Relaxed structures: LiAlSi2O6

In LiAlSi2O6, one O atom in 18 (3-fold site) was replaced by F or S. All runs used one cell of 30 atoms, in which the atoms and the lattice relaxed.

LiAlSi2O6 (C222), relaxed in r2SCAN:
{"group": "C222", "cell": {"a": 5.244, "b": 9.072, "c": 5.469}, "sites": [["Al", "2b", 0, 0.5, 0], ["Li", "2a", 0, 0, 0], ["O", "4h", 0, 0.2286, 0.5], ["O", "8l", 0.2206, 0.3953, 0.1635], ["Si", "4k", 0.25, 0.25, 0.3315]]}

F substituting for O (3-fold site) in LiAlSi2O6 (C222), 1 in 18, relaxed in r2SCAN:
30
Lattice="-2.6383 -4.5493 -5.4492 -2.6145 4.546 -5.458 5.2923 0.0191 -5.4725" pbc="T T T"
Si 1.295 -2.242 -12.714
O 1.546 -0.919 -11.822
O -1.382 0.97 -11.794
Li 0.175 0.163 -11.063
Al -2.647 0.081 -11.013
Li 2.696 4.522 -10.883
F -1.442 -0.949 -9.978
O -3.745 0.927 -9.989
O 1.571 0.987 -10.036
O 1.226 3.619 -10.013
Si 1.315 2.285 -9.101
Si -1.335 -2.393 -8.996
O 2.554 -2.463 -8.306
O -2.784 -2.405 -8.336
O -0.097 2.061 -8.334
O -0.084 -2.036 -8.069
O -2.725 2.432 -8.043
O 2.522 2.478 -8.037
Si 1.338 -2.242 -7.275
Si -1.311 2.232 -7.278
O 1.546 -0.925 -6.375
O -1.392 0.906 -6.362
O 3.894 0.973 -6.356
O -1.091 3.544 -6.342
Li 0.048 -0.033 -5.483
Al 2.71 0.024 -5.483
Al -2.562 -0.01 -5.441
O -1.407 -0.968 -4.55
O 1.518 0.995 -4.61
Si -1.333 -2.287 -3.624

F substituting for O (3-fold site) in LiAlSi2O6 (C222), 1 in 18, relaxed in PBEsol:
30
Lattice="-2.648 -4.5593 -5.4556 -2.6306 4.5723 -5.4749 5.3071 0.0218 -5.4788" pbc="T T T"
Si 1.284 -2.241 -12.722
O 1.545 -0.909 -11.83
O -1.367 0.978 -11.826
Li 0.173 0.171 -11.063
Al -2.653 0.097 -11.048
F -1.441 -0.936 -9.994
O -3.767 0.951 -10.031
O 1.579 0.998 -10.046
O 1.246 3.646 -10.03
Si 1.313 2.304 -9.115
Si -1.352 -2.397 -8.998
O 2.533 -2.453 -8.361
O -2.825 -2.412 -8.365
O -0.128 2.081 -8.384
O -0.115 -2.039 -8.035
O -2.766 2.447 -8.048
O 2.498 2.493 -8.013
Si 1.341 -2.246 -7.286
Si -1.332 2.256 -7.304
O 1.56 -0.924 -6.38
O -1.392 0.925 -6.378
O 3.91 0.977 -6.354
O -1.109 3.584 -6.381
Al -2.564 0.002 -5.455
Li 0.055 -0.021 -5.507
Al 2.727 0.021 -5.476
Li -2.603 4.533 -5.435
O -1.392 -0.953 -4.569
O 1.522 0.984 -4.6
Si -1.343 -2.284 -3.645

S substituting for O (3-fold site) in LiAlSi2O6 (C222), 1 in 18, relaxed in r2SCAN:
30
Lattice="-2.5593 -4.4569 -5.3627 -2.6524 4.7793 -5.5838 5.2428 0.0799 -5.4881" pbc="T T T"
Si 1.287 -2.082 -12.656
O -1.225 1.163 -11.938
O 1.659 -0.735 -11.844
Li 0.218 0.323 -11.134
Al -2.583 0.436 -11.071
O 1.57 1.325 -10.171
O 1.196 3.941 -10.107
S -1.277 -0.336 -9.455
Si 1.291 2.591 -9.207
Si -1.36 -2.325 -8.88
O 2.501 -2.292 -8.426
O -0.123 2.402 -8.441
O -2.781 -2.612 -8.185
O -2.77 2.683 -8.186
O 2.48 2.702 -8.107
O -0.143 -2.364 -7.819
Si -1.356 2.501 -7.397
Si 1.374 -2.278 -7.264
O -1.157 3.836 -6.499
O 1.539 -0.946 -6.365
O -1.385 1.19 -6.439
O 3.687 1.104 -6.313
Li 0.046 0.108 -5.624
Al -2.497 0.236 -5.478
Li -2.557 -4.388 -5.432
Al 2.638 0.046 -5.431
O -1.11 -3.27 -4.775
O 1.416 0.986 -4.621
O -1.379 -0.679 -4.491
Si -1.321 -2.088 -3.694

S substituting for O (3-fold site) in LiAlSi2O6 (C222), 1 in 18, relaxed in PBEsol:
30
Lattice="-2.5839 -4.4642 -5.3922 -2.6675 4.7674 -5.603 5.2814 0.0789 -5.5117" pbc="T T T"
Si 1.308 -2.102 -12.724
O -1.254 1.129 -11.985
O 1.642 -0.754 -11.885
Li 0.192 0.295 -11.159
Al -2.625 0.415 -11.115
O 1.554 1.303 -10.223
O 1.184 3.935 -10.144
S -1.326 -0.299 -9.459
Si 1.313 2.577 -9.247
Si -1.359 -2.309 -8.935
O 2.571 -2.302 -8.411
O -0.068 2.372 -8.417
O -2.736 2.671 -8.271
O -2.752 -2.638 -8.183
O 2.555 2.699 -8.2
O -0.099 -2.362 -7.917
Si -1.351 2.48 -7.425
Si 1.394 -2.288 -7.29
O -1.413 1.164 -6.467
O -1.181 3.818 -6.511
O 1.522 -0.954 -6.374
O 3.703 1.08 -6.36
Li 0.027 0.11 -5.639
Li -2.601 -4.401 -5.468
Al 2.637 0.048 -5.459
Al -2.537 0.219 -5.504
O -1.153 -3.275 -4.813
O 1.41 1.022 -4.679
O -1.402 -0.675 -4.508
Si -1.319 -2.093 -3.714
